CsScFe2F10 (Pmma)

The starting structure is that of CsSc3F10 (Pmma), with the Sc on one of its sites replaced by Fe.

VASP relaxed the atoms and the lattice in PBE+U, with PBE PAW potentials (F, Sc_sv, Fe_pv, Cs_sv), a 520 eV cutoff, Gaussian smearing of 0.05 eV, U = 5.3 eV on Fe d and 3×3×3 k-points along the computed cell's own vectors. r2SCAN was run once at that geometry, with no U, from the same starting spins. The spins are collinear and spin–orbit coupling is left out, so no moment has an orbital part. An atom's moment is the part within a sphere round it, so the atoms' moments needn't add up to the cell's. In a test, such moments on V to Ni lay typically 0.2 to 0.4 μB from measured ordered moments. In a test, a search of spin orders like the one below ended with antiparallel spins for three in four known antiferromagnets, and with parallel ones for seven in eight ferromagnets.

Computing times, on virtual CPUs of a shared Intel Xeon server
Method | k-points | Work | Runs | Total CPU time
PBE+U (VASP) | 3×3×3 | 1 cell of 28 atoms, relaxed | 11 | 5 h
r2SCAN (VASP) | 3×3×3 | 1 cell of 28 atoms, fixed geometry | 1 | 86 min
A total includes any relaxation, mostly from another method's geometry, and further runs for band edges, spin states, other properties or references, whose cells and meshes can differ.

The PBE+U formation energy is against the pure elements, each relaxed by the same method but with no U on Fe. It includes the fitted corrections of Wang et al. (2021) that the Materials Project uses: −0.462 eV for each F and −2.256 eV for each Fe. In a test on known compounds, such values lay typically 0.05 eV per atom from measured enthalpies, and over 0.18 in one case of ten. It doesn't show whether the crystal is stable against other compounds.

The crystal is orthorhombic (Pmma). Its 28-atom cell in fractional coordinates:
a, b, c = 7.96, 7.455, 6.82 Å; α, β, γ = 90°, 90°, 90°
F 0.492 0.5 0.8333
F 0.992 0.5 0.1667
F 0.508 0.5 0.1667
F 0.008 0.5 0.8333
F 0.5 0 0
F 0 0 0
F 0.0201 0.1973 0.7044
F 0.5201 0.8027 0.2956
F 0.9799 0.1973 0.2956
F 0.4799 0.8027 0.7044
F 0.75 0.2719 0.9784
F 0.25 0.7281 0.0216
F 0.25 0.2719 0.0216
F 0.75 0.7281 0.9784
F 0.75 0 0.5389
F 0.25 0 0.4611
F 0.4799 0.1973 0.7044
F 0.9799 0.8027 0.2956
F 0.5201 0.1973 0.2956
F 0.0201 0.8027 0.7044
Sc 0.5 0 0.5
Sc 0 0 0.5
Fe 0.5 0.7315 0
Fe 0 0.2685 0
Fe 0.5 0.2685 0
Fe 0 0.7315 0
Cs 0.75 0.5 0.509
Cs 0.25 0.5 0.491

Spin moments in μB, in the same order of atoms:
PBE+U: 0.00 0.00 0.00 0.00 0.00 0.00 0.05 0.05 0.05 0.05 0.00 0.00 0.00 0.00 0.00 0.00 −0.05 −0.05 −0.05 −0.05 0.00 0.00 4.42 4.42 −4.42 −4.42 0.00 0.00
r2SCAN: 0.00 0.00 0.00 0.00 0.00 0.00 0.06 0.06 0.06 0.06 0.00 0.00 0.00 0.00 0.00 0.00 −0.06 −0.06 −0.06 −0.06 0.00 0.00 4.27 4.27 −4.27 −4.27 0.00 0.00

Property | Method and value
Net spin moment of the 28-atom cell | PBE+U gives 0.00 μB, r2SCAN gives 0.00 μB
Formation energy | PBE+U gives −3.162 eV/atom
Volume | PBE+U gives 14.45 Å³ per atom

In PBE+U the state given has antiparallel spins that cancel, and a gap at the computed k-points. Its spins started with sizes of 5 μB on Fe. The crystal was first relaxed from a start with parallel spins, and two other patterns of signs were then tried at that geometry. The lower lay 68 meV per atom of Fe below the first state, so it was relaxed in its turn and is the one given. The first had parallel spins, with a net moment of 20.00 μB for this cell. An order that wasn't tried may lie lower. The relaxation kept the symmetry of the atoms and their starting spins. Any distortions of under 0.02 Å were then averaged out.